Relaxed structures: AlB7N8

In AlB7N8, every N atom was replaced by P, As or Sb. Each began in the structure of AlB7N8, and the atoms and the lattice relaxed within its symmetry.

AlB7N8 (P-6m2), unstable to distortion according to a learned potential, relaxed in PBE+D3(BJ) (Quantum ESPRESSO):
{"group": "P-6m2", "cell": {"a": 5.185, "c": 6.664}, "sites": [["Al", "1e", "2/3", "1/3", 0], ["B", "1f", "2/3", "1/3", 0.5], ["B", "3j", 0.1688, 0.3377, 0], ["B", "3k", 0.167, 0.334, 0.5], ["N", "1a", 0, 0, 0], ["N", "1d", "1/3", "2/3", 0.5], ["N", "3j", 0.0361, 0.5181, 0], ["N", "3k", 0.3336, 0.1668, 0.5]]}
